Relaxed structures: V3Zn6Al2Ga

Biaxial strain was applied to V3Zn6Al2Ga in the (001) plane. Positive strain is tensile. Indices refer to the conventional cell of the ordered crystal (C2/m). On the tetragonal axes of the simpler crystal in which Al and Ga aren't told apart, (001) is of the type {111}. The atoms and the rest of the lattice relaxed, so that the only stress is the imposed one.

V3Zn6Al2Ga (C2/m), relaxed in SOGGA11 (VASP):
{"group": "C2/m", "cell": {"a": 9.669, "b": 5.476, "c": 6.771, "beta": 91.55}, "sites": [["Al", "4i", 0.1667, 0.5, 0.3323], ["Ga", "2a", 0, 0, 0], ["V", "2b", 0, 0.5, 0], ["V", "4i", 0.1657, 0, 0.3324], ["Zn", "4e", 0.25, 0.25, 0], ["Zn", "8j", 0.0845, 0.2515, 0.6647]]}

V3Zn6Al2Ga (C2/m), -0.75% biaxial strain in the (001) plane, relaxed in r2SCAN (our DFT code):
{"group": "C2/m", "cell": {"a": 9.321, "b": 5.285, "c": 6.612, "beta": 91.44}, "sites": [["Al", "4i", 0.1667, 0.5, 0.3327], ["Ga", "2a", 0, 0, 0], ["V", "2b", 0, 0.5, 0], ["V", "4i", 0.1656, 0, 0.332], ["Zn", "4e", 0.25, 0.25, 0], ["Zn", "8j", 0.0841, 0.2511, 0.6652]]}

V3Zn6Al2Ga (C2/m), -0.75% biaxial strain in the (001) plane, relaxed in PBEsol (our DFT code):
{"group": "C2/m", "cell": {"a": 9.273, "b": 5.265, "c": 6.581, "beta": 91.32}, "sites": [["Al", "4i", 0.1667, 0.5, 0.3328], ["Ga", "2a", 0, 0, 0], ["V", "2b", 0, 0.5, 0], ["V", "4i", 0.1655, 0, 0.3319], ["Zn", "4e", 0.25, 0.25, 0], ["Zn", "8j", 0.0842, 0.2509, 0.6655]]}

V3Zn6Al2Ga (C2/m), -0.75% biaxial strain in the (001) plane, relaxed in SOGGA11 (VASP):
{"group": "C2/m", "cell": {"a": 9.597, "b": 5.435, "c": 6.8, "beta": 91.5}, "sites": [["Al", "4i", 0.1666, 0.5, 0.3322], ["Ga", "2a", 0, 0, 0], ["V", "2b", 0, 0.5, 0], ["V", "4i", 0.1655, 0, 0.3325], ["Zn", "4e", 0.25, 0.25, 0], ["Zn", "8j", 0.0847, 0.2515, 0.6646]]}

V3Zn6Al2Ga (C2/m), -0.75% biaxial strain in the (001) plane, relaxed in r2SCAN+SOC (our DFT code):
{"group": "C2/m", "cell": {"a": 9.321, "b": 5.284, "c": 6.612, "beta": 91.44}, "sites": [["Al", "4i", 0.1667, 0.5, 0.3327], ["Ga", "2a", 0, 0, 0], ["V", "2b", 0, 0.5, 0], ["V", "4i", 0.1656, 0, 0.332], ["Zn", "4e", 0.25, 0.25, 0], ["Zn", "8j", 0.0841, 0.2511, 0.6652]]}

V3Zn6Al2Ga (C2/m), -0.75% biaxial strain in the (001) plane, relaxed in HSE06 (our DFT code):
{"group": "C2/m", "cell": {"a": 9.387, "b": 5.298, "c": 6.644, "beta": 91.81}, "sites": [["Al", "4i", 0.1666, 0.5, 0.3326], ["Ga", "2a", 0, 0, 0], ["V", "2b", 0, 0.5, 0], ["V", "4i", 0.166, 0, 0.3327], ["Zn", "4e", 0.25, 0.25, 0], ["Zn", "8j", 0.0841, 0.2508, 0.6654]]}

V3Zn6Al2Ga (C2/m), -1.5% biaxial strain in the (001) plane, relaxed in r2SCAN (our DFT code):
{"group": "C2/m", "cell": {"a": 9.251, "b": 5.245, "c": 6.638, "beta": 91.39}, "sites": [["Al", "4i", 0.1667, 0.5, 0.3327], ["Ga", "2a", 0, 0, 0], ["V", "2b", 0, 0.5, 0], ["V", "4i", 0.1656, 0, 0.3321], ["Zn", "4e", 0.25, 0.25, 0], ["Zn", "8j", 0.0841, 0.2511, 0.6652]]}

V3Zn6Al2Ga (C2/m), -1.5% biaxial strain in the (001) plane, relaxed in PBEsol (our DFT code):
{"group": "C2/m", "cell": {"a": 9.203, "b": 5.225, "c": 6.608, "beta": 91.27}, "sites": [["Al", "4i", 0.1667, 0.5, 0.3328], ["Ga", "2a", 0, 0, 0], ["V", "2b", 0, 0.5, 0], ["V", "4i", 0.1655, 0, 0.332], ["Zn", "4e", 0.25, 0.25, 0], ["Zn", "8j", 0.0842, 0.2509, 0.6655]]}

V3Zn6Al2Ga (C2/m), -1.5% biaxial strain in the (001) plane, relaxed in SOGGA11 (VASP):
{"group": "C2/m", "cell": {"a": 9.524, "b": 5.394, "c": 6.829, "beta": 91.44}, "sites": [["Al", "4i", 0.1664, 0.5, 0.3322], ["Ga", "2a", 0, 0, 0], ["V", "2b", 0, 0.5, 0], ["V", "4i", 0.1654, 0, 0.3325], ["Zn", "4e", 0.25, 0.25, 0], ["Zn", "8j", 0.0849, 0.2514, 0.6645]]}

V3Zn6Al2Ga (C2/m), -1.5% biaxial strain in the (001) plane, relaxed in r2SCAN+SOC (our DFT code):
{"group": "C2/m", "cell": {"a": 9.25, "b": 5.244, "c": 6.638, "beta": 91.38}, "sites": [["Al", "4i", 0.1667, 0.5, 0.3327], ["Ga", "2a", 0, 0, 0], ["V", "2b", 0, 0.5, 0], ["V", "4i", 0.1656, 0, 0.3321], ["Zn", "4e", 0.25, 0.25, 0], ["Zn", "8j", 0.0841, 0.2511, 0.6652]]}

V3Zn6Al2Ga (C2/m), -1.5% biaxial strain in the (001) plane, relaxed in HSE06 (our DFT code):
{"group": "C2/m", "cell": {"a": 9.316, "b": 5.258, "c": 6.669, "beta": 91.75}, "sites": [["Al", "4i", 0.1666, 0.5, 0.3326], ["Ga", "2a", 0, 0, 0], ["V", "2b", 0, 0.5, 0], ["V", "4i", 0.1659, 0, 0.3328], ["Zn", "4e", 0.25, 0.25, 0], ["Zn", "8j", 0.0841, 0.2508, 0.6654]]}

V3Zn6Al2Ga (C2/m), -2.25% biaxial strain in the (001) plane, relaxed in r2SCAN (our DFT code):
{"group": "C2/m", "cell": {"a": 9.18, "b": 5.205, "c": 6.664, "beta": 91.32}, "sites": [["Al", "4i", 0.1667, 0.5, 0.3327], ["Ga", "2a", 0, 0, 0], ["V", "2b", 0, 0.5, 0], ["V", "4i", 0.1656, 0, 0.3321], ["Zn", "4e", 0.25, 0.25, 0], ["Zn", "8j", 0.0841, 0.2511, 0.6652]]}

V3Zn6Al2Ga (C2/m), -2.25% biaxial strain in the (001) plane, relaxed in PBEsol (our DFT code):
{"group": "C2/m", "cell": {"a": 9.133, "b": 5.186, "c": 6.634, "beta": 91.22}, "sites": [["Al", "4i", 0.1666, 0.5, 0.3328], ["Ga", "2a", 0, 0, 0], ["V", "2b", 0, 0.5, 0], ["V", "4i", 0.1655, 0, 0.332], ["Zn", "4e", 0.25, 0.25, 0], ["Zn", "8j", 0.0842, 0.2509, 0.6654]]}

V3Zn6Al2Ga (C2/m), -2.25% biaxial strain in the (001) plane, relaxed in SOGGA11 (VASP):
{"group": "C2/m", "cell": {"a": 9.452, "b": 5.352, "c": 6.858, "beta": 91.38}, "sites": [["Al", "4i", 0.1662, 0.5, 0.3322], ["Ga", "2a", 0, 0, 0], ["V", "2b", 0, 0.5, 0], ["V", "4i", 0.1653, 0, 0.3326], ["Zn", "4e", 0.25, 0.25, 0], ["Zn", "8j", 0.085, 0.2513, 0.6644]]}

V3Zn6Al2Ga (C2/m), -2.25% biaxial strain in the (001) plane, relaxed in r2SCAN+SOC (our DFT code):
{"group": "C2/m", "cell": {"a": 9.18, "b": 5.204, "c": 6.664, "beta": 91.32}, "sites": [["Al", "4i", 0.1667, 0.5, 0.3327], ["Ga", "2a", 0, 0, 0], ["V", "2b", 0, 0.5, 0], ["V", "4i", 0.1656, 0, 0.3321], ["Zn", "4e", 0.25, 0.25, 0], ["Zn", "8j", 0.0841, 0.2511, 0.6652]]}

V3Zn6Al2Ga (C2/m), -2.25% biaxial strain in the (001) plane, relaxed in HSE06 (our DFT code):
{"group": "C2/m", "cell": {"a": 9.245, "b": 5.218, "c": 6.695, "beta": 91.68}, "sites": [["Al", "4i", 0.1666, 0.5, 0.3326], ["Ga", "2a", 0, 0, 0], ["V", "2b", 0, 0.5, 0], ["V", "4i", 0.1659, 0, 0.3328], ["Zn", "4e", 0.25, 0.25, 0], ["Zn", "8j", 0.0841, 0.2508, 0.6654]]}

V3Zn6Al2Ga (C2/m), -2.25% biaxial strain in the (001) plane, relaxed in LDA (CP2K):
{"group": "C2/m", "cell": {"a": 9.047, "b": 5.132, "c": 6.571, "beta": 91.29}, "sites": [["Al", "4i", 0.1667, 0.5, 0.3325], ["Ga", "2a", 0, 0, 0], ["V", "2b", 0, 0.5, 0], ["V", "4i", 0.1655, 0, 0.3322], ["Zn", "4e", 0.25, 0.25, 0], ["Zn", "8j", 0.0842, 0.2511, 0.665]]}

V3Zn6Al2Ga (C2/m), -2.25% biaxial strain in the (001) plane, other dimensions held, relaxed in r2SCAN (our DFT code):
{"group": "C2/m", "cell": {"a": 9.18, "b": 5.205, "c": 6.585, "beta": 91.45}, "sites": [["Al", "4i", 0.1667, 0.5, 0.3328], ["Ga", "2a", 0, 0, 0], ["V", "2b", 0, 0.5, 0], ["V", "4i", 0.1656, 0, 0.3322], ["Zn", "4e", 0.25, 0.25, 0], ["Zn", "8j", 0.0841, 0.2511, 0.6653]]}

V3Zn6Al2Ga (C2/m), -2.25% biaxial strain in the (001) plane, other dimensions held, relaxed in PBEsol (our DFT code):
{"group": "C2/m", "cell": {"a": 9.133, "b": 5.186, "c": 6.554, "beta": 91.33}, "sites": [["Al", "4i", 0.1667, 0.5, 0.3329], ["Ga", "2a", 0, 0, 0], ["V", "2b", 0, 0.5, 0], ["V", "4i", 0.1655, 0, 0.3321], ["Zn", "4e", 0.25, 0.25, 0], ["Zn", "8j", 0.0841, 0.2509, 0.6655]]}

V3Zn6Al2Ga (C2/m), -2.25% biaxial strain in the (001) plane, other dimensions held, relaxed in SOGGA11 (VASP):
{"group": "C2/m", "cell": {"a": 9.452, "b": 5.352, "c": 6.771, "beta": 91.52}, "sites": [["Al", "4i", 0.1663, 0.5, 0.3324], ["Ga", "2a", 0, 0, 0], ["V", "2b", 0, 0.5, 0], ["V", "4i", 0.1654, 0, 0.3326], ["Zn", "4e", 0.25, 0.25, 0], ["Zn", "8j", 0.0849, 0.2513, 0.6648]]}

V3Zn6Al2Ga (C2/m), -2.25% biaxial strain in the (001) plane, other dimensions held, relaxed in r2SCAN+SOC (our DFT code):
{"group": "C2/m", "cell": {"a": 9.18, "b": 5.204, "c": 6.585, "beta": 91.45}, "sites": [["Al", "4i", 0.1667, 0.5, 0.3328], ["Ga", "2a", 0, 0, 0], ["V", "2b", 0, 0.5, 0], ["V", "4i", 0.1656, 0, 0.3322], ["Zn", "4e", 0.25, 0.25, 0], ["Zn", "8j", 0.0841, 0.2511, 0.6653]]}

V3Zn6Al2Ga (C2/m), -2.25% biaxial strain in the (001) plane, other dimensions held, relaxed in HSE06 (our DFT code):
{"group": "C2/m", "cell": {"a": 9.246, "b": 5.218, "c": 6.616, "beta": 91.84}, "sites": [["Al", "4i", 0.1666, 0.5, 0.3327], ["Ga", "2a", 0, 0, 0], ["V", "2b", 0, 0.5, 0], ["V", "4i", 0.1659, 0, 0.3328], ["Zn", "4e", 0.25, 0.25, 0], ["Zn", "8j", 0.0841, 0.2508, 0.6655]]}
